Relaxed structures: CaAuZn3

The outermost plane of Au on both faces of a (100) film of CaAuZn3 was replaced by Cu, Ag or Pt. The film has 20 atoms in its cell. They relaxed, at the in-plane lattice that an earlier step gave it.

A (100) film of CaAuZn3, about 8 Å thick, relaxed in PBEsol:
20
Lattice="11.266 0 0 0 4.0886 0 0 0 19.1036" pbc="T T F"
Zn 10.113 2.044 6.448
Zn 2.897 0 6.59
Zn 8.615 0 6.634
Au 1.361 2.044 6.594
Ca 5.343 2.044 6.64
Au 6.71 0 8.339
Zn 8.372 2.044 8.372
Ca 0.126 0 8.54
Zn 4.252 0 8.734
Zn 2.805 2.044 8.819
Zn 8.438 0 10.284
Zn 9.884 2.044 10.37
Ca 5.759 2.044 10.564
Zn 2.739 0 10.732
Au 1.077 2.044 10.764
Au 6.994 0 12.509
Ca 10.976 0 12.463
Zn 2.982 2.044 12.469
Zn 8.53 2.044 12.513
Zn 4.48 0 12.656

A (100) film of CaAuZn3, about 8 Å thick, relaxed in r2SCAN:
20
Lattice="11.266 0 0 0 4.0886 0 0 0 19.1036" pbc="T T F"
Zn 10.074 2.044 6.398
Zn 2.904 0 6.529
Au 1.336 2.044 6.539
Zn 8.567 0 6.588
Ca 5.414 2.044 6.584
Au 6.731 0 8.362
Zn 8.415 2.044 8.398
Ca 0.097 0 8.523
Zn 4.253 0 8.672
Zn 2.801 2.044 8.774
Zn 8.434 0 10.33
Zn 9.886 2.044 10.431
Ca 5.729 2.044 10.58
Zn 2.782 0 10.706
Au 1.098 2.044 10.742
Ca 11.047 0 12.52
Zn 2.934 2.044 12.516
Au 6.969 0 12.565
Zn 8.537 2.044 12.575
Zn 4.442 0 12.706

A (100) film of CaAuZn3, about 8 Å thick, with Cu for the outermost Au, relaxed in PBEsol:
20
Lattice="11.266 0 0 0 4.0886 0 0 0 19.2116" pbc="T T F"
Zn 10.308 2.044 6.613
Zn 8.749 0 6.742
Ca 5.176 2.044 6.69
Zn 2.744 0 6.784
Cu 1.455 2.044 6.769
Au 6.677 0 8.285
Zn 8.342 2.044 8.366
Ca 0.172 0 8.661
Zn 4.227 0 8.846
Zn 2.742 2.044 8.903
Zn 8.375 0 10.308
Zn 9.86 2.044 10.366
Ca 5.805 2.044 10.55
Zn 2.709 0 10.846
Au 1.044 2.044 10.926
Cu 7.088 0 12.443
Zn 8.377 2.044 12.427
Ca 10.809 0 12.522
Zn 3.116 2.044 12.47
Zn 4.675 0 12.598

A (100) film of CaAuZn3, about 8 Å thick, with Cu for the outermost Au, relaxed in r2SCAN:
20
Lattice="11.266 0 0 0 4.0886 0 0 0 19.2116" pbc="T T F"
Zn 10.261 2.044 6.529
Ca 5.274 2.044 6.644
Zn 2.749 0 6.749
Zn 8.667 0 6.661
Cu 1.425 2.044 6.682
Au 6.719 0 8.341
Zn 8.403 2.044 8.401
Ca 0.122 0 8.62
Zn 4.239 0 8.782
Zn 2.736 2.044 8.807
Zn 8.369 0 10.405
Zn 9.872 2.044 10.429
Ca 5.755 2.044 10.592
Zn 2.77 0 10.811
Au 1.086 2.044 10.871
Cu 7.058 0 12.529
Zn 8.382 2.044 12.463
Ca 10.907 0 12.568
Zn 3.034 2.044 12.551
Zn 4.628 0 12.683

A (100) film of CaAuZn3, about 8 Å thick, with Ag for the outermost Au, relaxed in PBEsol:
20
Lattice="11.266 0 0 0 4.0886 0 0 0 19.2116" pbc="T T F"
Ag 1.285 2.044 6.426
Zn 9.982 2.044 6.465
Zn 8.462 0 6.634
Zn 2.876 0 6.711
Ca 5.548 2.044 6.733
Ca 0.026 0 8.533
Au 6.812 0 8.592
Zn 2.827 2.044 8.615
Zn 8.446 2.044 8.551
Zn 4.329 0 8.709
Zn 9.962 2.044 10.502
Zn 8.46 0 10.597
Au 1.179 2.044 10.619
Zn 2.813 0 10.661
Ca 5.659 2.044 10.679
Ca 11.181 0 12.479
Zn 8.509 2.044 12.5
Zn 2.829 2.044 12.578
Zn 4.349 0 12.746
Ag 6.918 0 12.785

A (100) film of CaAuZn3, about 8 Å thick, with Ag for the outermost Au, relaxed in r2SCAN:
20
Lattice="11.266 0 0 0 4.0886 0 0 0 19.2116" pbc="T T F"
Ag 1.273 2.044 6.355
Zn 9.95 2.044 6.421
Zn 8.435 0 6.605
Zn 2.882 0 6.68
Ca 5.581 2.044 6.69
Ca 0.021 0 8.511
Au 6.825 0 8.602
Zn 2.819 2.044 8.58
Zn 8.477 2.044 8.555
Zn 4.331 0 8.68
Zn 9.964 2.044 10.532
Zn 8.452 0 10.632
Au 1.192 2.044 10.61
Zn 2.844 0 10.656
Ca 5.654 2.044 10.7
Ca 11.214 0 12.522
Zn 8.515 2.044 12.532
Zn 2.802 2.044 12.606
Zn 4.317 0 12.791
Ag 6.906 0 12.856

A (100) film of CaAuZn3, about 8 Å thick, with Pt for the outermost Au, relaxed in PBEsol:
20
Lattice="11.266 0 0 0 4.0886 0 0 0 19.2116" pbc="T T F"
Ca 4.681 2.044 6.36
Zn 1.377 0 6.492
Zn 9.573 0 6.798
Zn 10.95 2.044 6.894
Zn 8.227 2.044 7.364
Au 6.411 0 7.607
Pt 2.169 2.044 7.682
Zn 3.752 0 8.513
Zn 8.587 0 9.157
Ca 0.498 0 9.376
Ca 6.131 2.044 9.835
Zn 2.954 2.044 10.054
Zn 9.385 2.044 10.699
Pt 7.802 0 11.53
Au 0.778 2.044 11.604
Zn 2.594 0 11.848
Zn 5.317 0 12.317
Zn 3.94 2.044 12.413
Zn 7.01 2.044 12.72
Ca 10.313 0 12.852

A (100) film of CaAuZn3, about 8 Å thick, with Pt for the outermost Au, relaxed in r2SCAN:
20
Lattice="11.266 0 0 0 4.0886 0 0 0 19.2116" pbc="T T F"
Ca 4.677 2.044 6.308
Zn 1.4 0 6.449
Zn 9.572 0 6.791
Zn 10.96 2.044 6.809
Zn 8.247 2.044 7.372
Au 6.402 0 7.597
Pt 2.163 2.044 7.658
Zn 3.75 0 8.504
Zn 8.573 0 9.167
Ca 0.483 0 9.359
Ca 6.116 2.044 9.853
Zn 2.94 2.044 10.044
Zn 9.383 2.044 10.708
Pt 7.796 0 11.553
Au 0.769 2.044 11.614
Zn 2.614 0 11.84
Zn 5.327 0 12.403
Zn 3.939 2.044 12.421
Zn 7.033 2.044 12.763
Ca 10.31 0 12.904
